Relaxed structures: YSn3

In YSn3, every Y atom was replaced by Sr, Ba or Eu. Each began in the structure of YSn3, and the atoms and the lattice relaxed within its symmetry.

YSn3 (Pm-3m), relaxed in WC (Quantum ESPRESSO):
{"group": "Pm-3m", "cell": {"a": 4.653}, "sites": [["Sn", "3c", 0, 0.5, 0.5], ["Y", "1a", 0, 0, 0]]}

SrSn3 (Pm-3m), unstable to distortion according to a learned potential, relaxed in PBEsol (our DFT code):
{"group": "Pm-3m", "cell": {"a": 4.781}, "sites": [["Sn", "3c", 0, 0.5, 0.5], ["Sr", "1a", 0, 0, 0]]}

SrSn3 (Pm-3m), unstable to distortion according to a learned potential, relaxed in r2SCAN (our DFT code):
{"group": "Pm-3m", "cell": {"a": 4.844}, "sites": [["Sn", "3c", 0, 0.5, 0.5], ["Sr", "1a", 0, 0, 0]]}

BaSn3 (Pm-3m), unstable to distortion according to a learned potential, relaxed in PBEsol (our DFT code):
{"group": "Pm-3m", "cell": {"a": 4.884}, "sites": [["Ba", "1a", 0, 0, 0], ["Sn", "3c", 0, 0.5, 0.5]]}

BaSn3 (Pm-3m), unstable to distortion according to a learned potential, relaxed in WC (Quantum ESPRESSO):
{"group": "Pm-3m", "cell": {"a": 4.888}, "sites": [["Ba", "1a", 0, 0, 0], ["Sn", "3c", 0, 0.5, 0.5]]}

BaSn3 (Pm-3m), unstable to distortion according to a learned potential, relaxed in r2SCAN (our DFT code):
{"group": "Pm-3m", "cell": {"a": 4.968}, "sites": [["Ba", "1a", 0, 0, 0], ["Sn", "3c", 0, 0.5, 0.5]]}

EuSn3 (Pm-3m), spin-polarized, not the ground state, relaxed in PBEsol (our DFT code):
{"group": "Pm-3m", "cell": {"a": 4.683}, "sites": [["Eu", "1a", 0, 0, 0], ["Sn", "3c", 0, 0.5, 0.5]]}

EuSn3 (Pm-3m), spin-polarized, not the ground state, relaxed in r2SCAN (our DFT code):
{"group": "Pm-3m", "cell": {"a": 4.756}, "sites": [["Eu", "1a", 0, 0, 0], ["Sn", "3c", 0, 0.5, 0.5]]}
